Relaxed structures: CdGeAs2

One point defect at a time was put into CdGeAs2: As-on-Ge antisite; Ge-on-As antisite; Cd vacancy. The perfect cell has 32 atoms. Its lattice was held, and the atoms relaxed.

A neutral As-on-Ge antisite in CdGeAs2 (I-42d), 32-atom cell, relaxed in r2SCAN:
{"group": "I-4", "cell": {"a": 8.458, "c": 22.595}, "sites": [["As", "2d", 0, 0.5, 0.75], ["As", "8g", 0.0119, 0.7628, 0.4386], ["As", "8g", 0.0149, 0.2577, 0.6858], ["As", "8g", 0.015, 0.2649, 0.1875], ["As", "8g", 0.0157, 0.7651, 0.9372], ["Cd", "4e", 0, 0, 0.249], ["Cd", "4f", 0, 0.5, 0.5015], ["Cd", "8g", 0.248, 0.7507, 0.1246], ["Ge", "2a", 0, 0, 0], ["Ge", "2b", 0, 0, 0.5], ["Ge", "2c", 0, 0.5, 0.25], ["Ge", "8g", 0.2467, 0.7486, 0.3759]]}

A neutral As-on-Ge antisite in CdGeAs2 (I-42d), 32-atom cell, relaxed in PBEsol:
{"group": "I-4", "cell": {"a": 8.405, "c": 22.621}, "sites": [["As", "2d", 0, 0.5, 0.75], ["As", "8g", 0.0105, 0.7617, 0.4382], ["As", "8g", 0.0128, 0.2568, 0.6861], ["As", "8g", 0.0134, 0.2633, 0.1874], ["As", "8g", 0.0138, 0.763, 0.9374], ["Cd", "4e", 0, 0, 0.2489], ["Cd", "4f", 0, 0.5, 0.5008], ["Cd", "8g", 0.248, 0.7511, 0.1246], ["Ge", "2a", 0, 0, 0], ["Ge", "2b", 0, 0, 0.5], ["Ge", "2c", 0, 0.5, 0.25], ["Ge", "8g", 0.2475, 0.7489, 0.3758]]}

A neutral Ge-on-As antisite in CdGeAs2 (I-42d), 32-atom cell, relaxed in r2SCAN:
32
Lattice="-5.9808 -5.9808 0 -5.9808 5.9808 0 0 -5.9808 -11.2976" pbc="T T T"
Ge -3.016 -8.939 -11.291
Cd -5.984 -0.003 -11.289
As -7.614 -7.476 -9.91
As -10.269 -4.509 -9.885
As -4.293 -4.469 -9.871
As -7.628 -1.514 -9.865
Cd -5.979 -9.005 -8.5
Ge -8.954 -5.999 -8.472
Ge -2.983 -5.991 -8.473
Cd -5.963 -2.988 -8.44
As -4.509 -7.313 -7.087
As -7.476 -4.665 -7.061
As -1.495 -4.662 -7.061
As -4.462 -1.332 -7.035
Cd -8.989 -2.988 -5.682
Ge -5.998 -5.999 -5.65
Cd -2.992 -3.024 -5.622
Ge -5.989 -0.01 -5.649
As -7.324 -1.514 -4.257
As -4.678 1.511 -4.251
As -4.683 -4.509 -4.237
As -1.357 -1.495 -4.212
Ge -5.955 -2.958 -2.831
Cd -8.968 -0.003 -2.833
Cd -3.018 0.045 -2.811
Ge -5.998 2.992 -2.811
As -7.458 -4.312 -1.419
As -10.466 -1.668 -1.412
Ge -4.486 -1.621 -1.412
As -7.494 1.669 -1.405
Ge -8.954 -2.989 -0.014
Cd -5.953 0.045 -0.014

A neutral Ge-on-As antisite in CdGeAs2 (I-42d), 32-atom cell, relaxed in PBEsol:
32
Lattice="-5.9429 -5.9429 0 -5.9429 5.9429 0 0 -5.9429 -11.3103" pbc="T T T"
Ge -2.999 -8.878 -11.304
Cd -5.943 -0.006 -11.3
As -7.542 -7.428 -9.924
As -10.221 -4.482 -9.897
As -4.282 -4.439 -9.881
As -7.557 -1.507 -9.877
Cd -5.944 -8.952 -8.513
Ge -8.896 -5.964 -8.481
Ge -2.963 -5.956 -8.483
Cd -5.922 -2.969 -8.446
As -4.485 -7.288 -7.099
As -7.429 -4.616 -7.069
As -1.486 -4.615 -7.069
As -4.43 -1.345 -7.039
Ge -5.961 -5.964 -5.656
Cd -8.935 -2.969 -5.691
Ge -5.951 -0.013 -5.654
Cd -2.971 -3.009 -5.625
As -7.3 -1.507 -4.261
As -4.632 1.504 -4.257
As -4.636 -4.482 -4.241
As -1.372 -1.485 -4.214
Ge -5.915 -2.935 -2.834
Cd -8.915 -0.006 -2.838
Cd -2.995 0.055 -2.821
Ge -5.963 2.973 -2.812
As -7.404 -4.305 -1.419
As -10.4 -1.639 -1.414
Ge -4.457 -1.582 -1.414
As -7.454 1.638 -1.409
Ge -8.894 -2.97 -0.016
Cd -5.919 0.055 -0.007

A neutral Cd vacancy in CdGeAs2 (I-42d), 32-atom cell, relaxed in r2SCAN:
{"group": "I-4", "cell": {"a": 8.458, "c": 22.595}, "sites": [["As", "8g", 0.0116, 0.2604, 0.9344], ["As", "8g", 0.0132, 0.7659, 0.6866], ["As", "8g", 0.0142, 0.2655, 0.4376], ["As", "8g", 0.0188, 0.7432, 0.1983], ["Cd", "2a", 0, 0, 0], ["Cd", "2b", 0, 0, 0.5], ["Cd", "2d", 0, 0.5, 0.75], ["Cd", "8g", 0.2364, 0.2549, 0.1296], ["Ge", "4e", 0, 0, 0.2489], ["Ge", "4f", 0, 0.5, 0.5025], ["Ge", "8g", 0.2426, 0.7484, 0.1278]]}

A neutral Cd vacancy in CdGeAs2 (I-42d), 32-atom cell, relaxed in PBEsol:
{"group": "I-4", "cell": {"a": 8.405, "c": 22.621}, "sites": [["As", "8g", 0.0093, 0.2584, 0.9339], ["As", "8g", 0.0106, 0.765, 0.6866], ["As", "8g", 0.0112, 0.264, 0.4373], ["As", "8g", 0.0199, 0.735, 0.2007], ["Cd", "2a", 0, 0, 0], ["Cd", "2b", 0, 0, 0.5], ["Cd", "2d", 0, 0.5, 0.75], ["Cd", "8g", 0.2323, 0.2541, 0.1309], ["Ge", "4e", 0, 0, 0.2479], ["Ge", "4f", 0, 0.5, 0.5028], ["Ge", "8g", 0.2417, 0.7481, 0.128]]}
